HfTiSe2TeS (P3m1)

This crystal was derived from HfTiSe2Te2 (P3m1; itself made from HfSe2 by substitution) by making a 1 + 1 superlattice of Te and S (0001) planes.

How was it computed?
VASP relaxed the cell in r2SCAN+D3(BJ), with PBE PAW potentials (S, Ti_sv, Se, Te, Hf_pv), a 450 eV cutoff, Gaussian smearing of 0.1 eV. That geometry also served for LDA (GPAW). A copy was also relaxed with PBE+D3(BJ) (VASP).

Computing times, on virtual CPUs of a shared server
Method | k-points | One run
r2SCAN+D3(BJ) (VASP) | 12×12×3 | not given
r2SCAN+D3(BJ) (GPAW) | 12×12×3 | 2.1 min on 8 CPUs
PBE+D3(BJ) (VASP) | 12×12×3 | not given
r2SCAN (GPAW) | 12×12×3 | 1.7 min on 6 CPUs
HSE06 (VASP) | 7×7×2 | not given
One run is the wall time to compute the 6-atom cell from scratch, at fixed geometry with those k-points, plus any analysis of its bands, orbitals and charges, which differs between methods.

The density of states is a broadened average over interpolated bands, and can be 20% or more from the value at the Fermi level itself. The orbitals' densities at the program's own Fermi level add up to more than the r2SCAN+D3(BJ) density of states. Two such values in three are over 10% too low, and some by half. The formation energy's elemental references include the S8 molecule.

Where are the atoms?
data_HfTiSe2TeS
_symmetry_space_group_name_H-M 'P3m1'
_symmetry_Int_Tables_number 156
_cell_length_a 3.666
_cell_length_b 3.666
_cell_length_c 12.483
_cell_angle_alpha 90
_cell_angle_beta 90
_cell_angle_gamma 120
loop_
_atom_site_label
_atom_site_fract_x
_atom_site_fract_y
_atom_site_fract_z
Ti1 0 0 0.0208
Se1 0.3333 0.6667 0.1321
Se2 0.3333 0.6667 0.6136
S1 0.6667 0.3333 0.3733
Te1 0.6667 0.3333 0.8756
Hf1 0 0 0.4846

What does the calculation predict?
Property | Method and value
Formation energy (eV/atom) | r2SCAN+D3(BJ) gives −1.399, PBE+D3(BJ) gives −1.211
Volume per atom (Å³) | r2SCAN+D3(BJ) gives 24.21, PBE+D3(BJ) gives 23.06
Density of states within 0.4 eV of E_F (states/eV per atom) | r2SCAN+D3(BJ) gives 0.18, PBE+D3(BJ) gives 0.26, LDA gives 0.25

It has no band gap in r2SCAN+D3(BJ), and the states at the Fermi level are mainly Ti d.